Relaxed structures: InAl3P2As2

A uniaxial stress strained InAl3P2As2 along [110]. Positive strain is tensile. Indices refer to the conventional cell of the ordered crystal (P-4m2). The atoms and the rest of the lattice relaxed, so that the only stress is the imposed one.

InAl3P2As2 (P-4m2), relaxed in r2SCAN (VASP):
{"group": "P-4m2", "cell": {"a": 4.011, "c": 11.365}, "sites": [["Al", "1b", 0.5, 0.5, 0], ["Al", "2e", 0, 0, 0.2323], ["As", "2g", 0, 0.5, 0.3549], ["In", "1c", 0.5, 0.5, 0.5], ["P", "2g", 0, 0.5, 0.884]]}

InAl3P2As2 (P-4m2), relaxed in LDA (GPAW):
{"group": "P-4m2", "cell": {"a": 3.982, "c": 11.235}, "sites": [["Al", "1b", 0.5, 0.5, 0], ["Al", "2e", 0, 0, 0.233], ["As", "2g", 0, 0.5, 0.3563], ["In", "1c", 0.5, 0.5, 0.5], ["P", "2g", 0, 0.5, 0.8836]]}

InAl3P2As2 (P-4m2), -1% uniaxial strain along [110], relaxed in r2SCAN (VASP):
{"group": "C222", "cell": {"a": 5.616, "b": 5.692, "c": 11.405}, "sites": [["Al", "2b", 0, 0.5, 0], ["Al", "4i", 0, 0, 0.2324], ["As", "4k", 0.25, 0.25, 0.355], ["In", "2c", 0, 0.5, 0.5], ["P", "4k", 0.25, 0.25, 0.884]]}

InAl3P2As2 (P-4m2), -1% uniaxial strain along [110], relaxed in PBEsol (VASP):
{"group": "C222", "cell": {"a": 5.618, "b": 5.694, "c": 11.375}, "sites": [["Al", "2b", 0, 0.5, 0], ["Al", "4i", 0, 0, 0.2322], ["As", "4k", 0.25, 0.25, 0.3555], ["In", "2c", 0, 0.5, 0.5], ["P", "4k", 0.25, 0.25, 0.884]]}

InAl3P2As2 (P-4m2), +1% uniaxial strain along [110], relaxed in r2SCAN (VASP):
{"group": "C222", "cell": {"a": 5.655, "b": 5.73, "c": 11.326}, "sites": [["Al", "2b", 0, 0.5, 0], ["Al", "4i", 0, 0, 0.2322], ["As", "4k", 0.25, 0.25, 0.6452], ["In", "2c", 0, 0.5, 0.5], ["P", "4k", 0.25, 0.25, 0.1159]]}

InAl3P2As2 (P-4m2), +1% uniaxial strain along [110], relaxed in PBEsol (VASP):
{"group": "C222", "cell": {"a": 5.656, "b": 5.731, "c": 11.292}, "sites": [["Al", "2b", 0, 0.5, 0], ["Al", "4i", 0, 0, 0.232], ["As", "4k", 0.25, 0.25, 0.6447], ["In", "2c", 0, 0.5, 0.5], ["P", "4k", 0.25, 0.25, 0.1158]]}

InAl3P2As2 (P-4m2), +2% uniaxial strain along [110], relaxed in r2SCAN (VASP):
{"group": "C222", "cell": {"a": 5.637, "b": 5.786, "c": 11.289}, "sites": [["Al", "2b", 0, 0.5, 0], ["Al", "4i", 0, 0, 0.2321], ["As", "4k", 0.25, 0.25, 0.6452], ["In", "2c", 0, 0.5, 0.5], ["P", "4k", 0.25, 0.25, 0.1159]]}

InAl3P2As2 (P-4m2), +2% uniaxial strain along [110], relaxed in PBEsol (VASP):
{"group": "C222", "cell": {"a": 5.639, "b": 5.788, "c": 11.251}, "sites": [["Al", "2b", 0, 0.5, 0], ["Al", "4i", 0, 0, 0.2319], ["As", "4k", 0.25, 0.25, 0.6448], ["In", "2c", 0, 0.5, 0.5], ["P", "4k", 0.25, 0.25, 0.1158]]}

InAl3P2As2 (P-4m2), +2% uniaxial strain along [110], relaxed in LDA (GPAW):
{"group": "C222", "cell": {"a": 5.596, "b": 5.744, "c": 11.154}, "sites": [["Al", "2b", 0, 0.5, 0], ["Al", "4i", 0, 0, 0.2328], ["As", "4k", 0.25, 0.25, 0.6439], ["In", "2c", 0, 0.5, 0.5], ["P", "4k", 0.25, 0.25, 0.1163]]}

InAl3P2As2 (P-4m2), +2% uniaxial strain along [110], other dimensions held, relaxed in r2SCAN (VASP):
{"group": "C222", "cell": {"a": 5.673, "b": 5.786, "c": 11.365}, "sites": [["Al", "2b", 0, 0.5, 0], ["Al", "4i", 0, 0, 0.2322], ["As", "4k", 0.25, 0.25, 0.6451], ["In", "2c", 0, 0.5, 0.5], ["P", "4k", 0.25, 0.25, 0.1159]]}

InAl3P2As2 (P-4m2), +2% uniaxial strain along [110], other dimensions held, relaxed in PBEsol (VASP):
{"group": "C222", "cell": {"a": 5.675, "b": 5.788, "c": 11.333}, "sites": [["Al", "2b", 0, 0.5, 0], ["Al", "4i", 0, 0, 0.232], ["As", "4k", 0.25, 0.25, 0.6447], ["In", "2c", 0, 0.5, 0.5], ["P", "4k", 0.25, 0.25, 0.1158]]}
